Computed properties of TaNb2W3 (P1)

TaNb2W3 was modelled from TiNb2W3 (Amm2; itself made from Nb by substitution) by replacing Ti by Ta, then rearranging the Ta and Nb atoms into a pattern of space group P1.

We optimised the atoms and lattice with plane-wave r2SCAN in VASP. For comparison we relaxed it with PBEsol (VASP) and the machine-learned potential PET-OMat-S.

Computing times, on virtual CPUs of a shared Intel Xeon server
Method | k-points | One run
r2SCAN (VASP) | 7×7×5 | not given
r2SCAN (GPAW) | 7×7×5 | 16 min on 8 CPUs
PBEsol (VASP) | 7×7×5 | not given
PET-OMat-S | n/a | under 1 s on 1 CPU
One run is the wall time to compute the 12-atom cell from scratch, at fixed geometry with those k-points, plus any analysis of its bands, orbitals and charges, which differs between methods.

The density of states is a broadened average over interpolated bands, and can be 20% or more from the value at the Fermi level itself.

The crystal is triclinic (P1). Its primitive cell in extended XYZ format, in Å:
12
Lattice="4.5735 3.2225 -0.0004 -4.5742 3.2236 -0.0004 0.0002 -1.6125 6.8556" pbc="T T T"
Ta -2.292 3.223 2.323
Ta 0.006 -0.001 4.564
Nb 2.291 3.223 2.321
Nb 2.291 3.219 6.81
Nb -2.291 3.225 6.811
Nb -0.005 3.222 4.564
W 0.005 -0.001 0.047
W -0.005 3.225 0.046
W -2.287 1.608 4.57
W 2.287 1.614 4.57
W -0.001 4.832 2.236
W 0 1.613 2.236

Property | r2SCAN | PBEsol | PET-OMat-S
Formation energy (eV/atom) | −0.072 | −0.078 | −0.051
Volume per atom (Å³) | 16.84 | 16.49 | 17.12
Bulk modulus (GPa) | n/a | n/a | 228
Density of states within 0.4 eV of E_F (states/eV per atom) | 0.68 | 0.68 | n/a

It has no band gap in r2SCAN, and the states at the Fermi level are mainly W d and Nb d.

At 0 K, PET-OMat-S finds no imaginary vibration in a supercell of 48 atoms. In r2SCAN another ordering, of space group P2/m, lies 4 meV/atom lower.